Relaxed structures: WSe3

Biaxial strain was applied to WSe3 in the (001) plane. Positive strain is tensile. The atoms and the rest of the lattice relaxed, so that the only stress is the imposed one.

WSe3 (Pm-3m), relaxed in vdW-DF-cx (VASP):
{"group": "Pm-3m", "cell": {"a": 4.91}, "sites": [["Se", "3d", 0, 0, 0.5], ["W", "1a", 0, 0, 0]]}

WSe3 (Pm-3m), relaxed in SOGGA11 (VASP):
{"group": "Pm-3m", "cell": {"a": 4.944}, "sites": [["Se", "3d", 0, 0, 0.5], ["W", "1a", 0, 0, 0]]}

WSe3 (Pm-3m), relaxed in r2SCAN+SOC (our DFT code):
{"group": "Pm-3m", "cell": {"a": 4.921}, "sites": [["Se", "3d", 0, 0, 0.5], ["W", "1a", 0, 0, 0]]}

WSe3 (Pm-3m), relaxed in HSE12 (VASP):
{"group": "Pm-3m", "cell": {"a": 4.876}, "sites": [["Se", "3d", 0, 0, 0.5], ["W", "1a", 0, 0, 0]]}

WSe3 (Pm-3m), +0.8% biaxial strain in the (001) plane, relaxed in r2SCAN (our DFT code) (doubtful: the k-mesh, or the interpolation on it, may be too coarse):
{"group": "P4/mmm", "cell": {"a": 4.959, "c": 4.894}, "sites": [["Se", "1b", 0, 0, 0.5], ["Se", "2f", 0, 0.5, 0], ["W", "1a", 0, 0, 0]]}

WSe3 (Pm-3m), +0.8% biaxial strain in the (001) plane, relaxed in PBEsol (GPAW) (doubtful: the k-mesh, or the interpolation on it, may be too coarse):
{"group": "P4/mmm", "cell": {"a": 4.932, "c": 4.867}, "sites": [["Se", "1b", 0, 0, 0.5], ["Se", "2f", 0, 0.5, 0], ["W", "1a", 0, 0, 0]]}

WSe3 (Pm-3m), +0.8% biaxial strain in the (001) plane, relaxed in vdW-DF-cx (VASP) (doubtful: the k-mesh, or the interpolation on it, may be too coarse):
{"group": "P4/mmm", "cell": {"a": 4.949, "c": 4.882}, "sites": [["Se", "1b", 0, 0, 0.5], ["Se", "2f", 0, 0.5, 0], ["W", "1a", 0, 0, 0]]}

WSe3 (Pm-3m), +0.8% biaxial strain in the (001) plane, relaxed in SOGGA11 (VASP) (doubtful: the k-mesh, or the interpolation on it, may be too coarse):
{"group": "P4/mmm", "cell": {"a": 4.983, "c": 4.926}, "sites": [["Se", "1b", 0, 0, 0.5], ["Se", "2f", 0, 0.5, 0], ["W", "1a", 0, 0, 0]]}

WSe3 (Pm-3m), +0.8% biaxial strain in the (001) plane, relaxed in r2SCAN+SOC (our DFT code) (doubtful: the k-mesh, or the interpolation on it, may be too coarse):
{"group": "P4/mmm", "cell": {"a": 4.961, "c": 4.896}, "sites": [["Se", "1b", 0, 0, 0.5], ["Se", "2f", 0, 0.5, 0], ["W", "1a", 0, 0, 0]]}

WSe3 (Pm-3m), +0.8% biaxial strain in the (001) plane, relaxed in HSE06 (our DFT code):
{"group": "P4/mmm", "cell": {"a": 4.935, "c": 4.872}, "sites": [["Se", "1b", 0, 0, 0.5], ["Se", "2f", 0, 0.5, 0], ["W", "1a", 0, 0, 0]]}

WSe3 (Pm-3m), +1.6% biaxial strain in the (001) plane, relaxed in r2SCAN (our DFT code) (doubtful: the k-mesh, or the interpolation on it, may be too coarse):
{"group": "P4/mmm", "cell": {"a": 4.998, "c": 4.875}, "sites": [["Se", "1b", 0, 0, 0.5], ["Se", "2f", 0, 0.5, 0], ["W", "1a", 0, 0, 0]]}

WSe3 (Pm-3m), +1.6% biaxial strain in the (001) plane, relaxed in PBEsol (GPAW) (doubtful: the k-mesh, or the interpolation on it, may be too coarse):
{"group": "P4/mmm", "cell": {"a": 4.971, "c": 4.851}, "sites": [["Se", "1b", 0, 0, 0.5], ["Se", "2f", 0, 0.5, 0], ["W", "1a", 0, 0, 0]]}

WSe3 (Pm-3m), +1.6% biaxial strain in the (001) plane, relaxed in vdW-DF-cx (VASP) (doubtful: the k-mesh, or the interpolation on it, may be too coarse):
{"group": "P4/mmm", "cell": {"a": 4.989, "c": 4.866}, "sites": [["Se", "1b", 0, 0, 0.5], ["Se", "2f", 0, 0.5, 0], ["W", "1a", 0, 0, 0]]}

WSe3 (Pm-3m), +1.6% biaxial strain in the (001) plane, relaxed in SOGGA11 (VASP) (doubtful: the k-mesh, or the interpolation on it, may be too coarse):
{"group": "P4/mmm", "cell": {"a": 5.023, "c": 4.912}, "sites": [["Se", "1b", 0, 0, 0.5], ["Se", "2f", 0, 0.5, 0], ["W", "1a", 0, 0, 0]]}

WSe3 (Pm-3m), +1.6% biaxial strain in the (001) plane, relaxed in r2SCAN+SOC (our DFT code) (doubtful: the k-mesh, or the interpolation on it, may be too coarse):
{"group": "P4/mmm", "cell": {"a": 5.0, "c": 4.878}, "sites": [["Se", "1b", 0, 0, 0.5], ["Se", "2f", 0, 0.5, 0], ["W", "1a", 0, 0, 0]]}

WSe3 (Pm-3m), +2.4% biaxial strain in the (001) plane, relaxed in r2SCAN (our DFT code) (doubtful: the k-mesh, or the interpolation on it, may be too coarse):
{"group": "P4/mmm", "cell": {"a": 5.038, "c": 4.855}, "sites": [["Se", "1b", 0, 0, 0.5], ["Se", "2f", 0, 0.5, 0], ["W", "1a", 0, 0, 0]]}

WSe3 (Pm-3m), +2.4% biaxial strain in the (001) plane, relaxed in PBEsol (GPAW) (doubtful: the k-mesh, or the interpolation on it, may be too coarse):
{"group": "P4/mmm", "cell": {"a": 5.01, "c": 4.838}, "sites": [["Se", "1b", 0, 0, 0.5], ["Se", "2f", 0, 0.5, 0], ["W", "1a", 0, 0, 0]]}

WSe3 (Pm-3m), +2.4% biaxial strain in the (001) plane, relaxed in vdW-DF-cx (VASP) (doubtful: the k-mesh, or the interpolation on it, may be too coarse):
{"group": "P4/mmm", "cell": {"a": 5.028, "c": 4.852}, "sites": [["Se", "1b", 0, 0, 0.5], ["Se", "2f", 0, 0.5, 0], ["W", "1a", 0, 0, 0]]}

WSe3 (Pm-3m), +2.4% biaxial strain in the (001) plane, relaxed in SOGGA11 (VASP) (doubtful: the k-mesh, or the interpolation on it, may be too coarse):
{"group": "P4/mmm", "cell": {"a": 5.062, "c": 4.897}, "sites": [["Se", "1b", 0, 0, 0.5], ["Se", "2f", 0, 0.5, 0], ["W", "1a", 0, 0, 0]]}

WSe3 (Pm-3m), +2.4% biaxial strain in the (001) plane, relaxed in r2SCAN+SOC (our DFT code) (doubtful: the k-mesh, or the interpolation on it, may be too coarse):
{"group": "P4/mmm", "cell": {"a": 5.039, "c": 4.862}, "sites": [["Se", "1b", 0, 0, 0.5], ["Se", "2f", 0, 0.5, 0], ["W", "1a", 0, 0, 0]]}

WSe3 (Pm-3m), +2.4% biaxial strain in the (001) plane, other dimensions held, relaxed in r2SCAN (our DFT code):
{"group": "P4/mmm", "cell": {"a": 5.038, "c": 4.92}, "sites": [["Se", "1b", 0, 0, 0.5], ["Se", "2f", 0, 0.5, 0], ["W", "1a", 0, 0, 0]]}

WSe3 (Pm-3m), +2.4% biaxial strain in the (001) plane, other dimensions held, relaxed in PBEsol (GPAW):
{"group": "P4/mmm", "cell": {"a": 5.01, "c": 4.893}, "sites": [["Se", "1b", 0, 0, 0.5], ["Se", "2f", 0, 0.5, 0], ["W", "1a", 0, 0, 0]]}

WSe3 (Pm-3m), +2.4% biaxial strain in the (001) plane, other dimensions held, relaxed in vdW-DF-cx (VASP):
{"group": "P4/mmm", "cell": {"a": 5.028, "c": 4.91}, "sites": [["Se", "1b", 0, 0, 0.5], ["Se", "2f", 0, 0.5, 0], ["W", "1a", 0, 0, 0]]}

WSe3 (Pm-3m), +2.4% biaxial strain in the (001) plane, other dimensions held, relaxed in SOGGA11 (VASP):
{"group": "P4/mmm", "cell": {"a": 5.062, "c": 4.944}, "sites": [["Se", "1b", 0, 0, 0.5], ["Se", "2f", 0, 0.5, 0], ["W", "1a", 0, 0, 0]]}

WSe3 (Pm-3m), +2.4% biaxial strain in the (001) plane, other dimensions held, relaxed in r2SCAN+SOC (our DFT code):
{"group": "P4/mmm", "cell": {"a": 5.039, "c": 4.921}, "sites": [["Se", "1b", 0, 0, 0.5], ["Se", "2f", 0, 0.5, 0], ["W", "1a", 0, 0, 0]]}
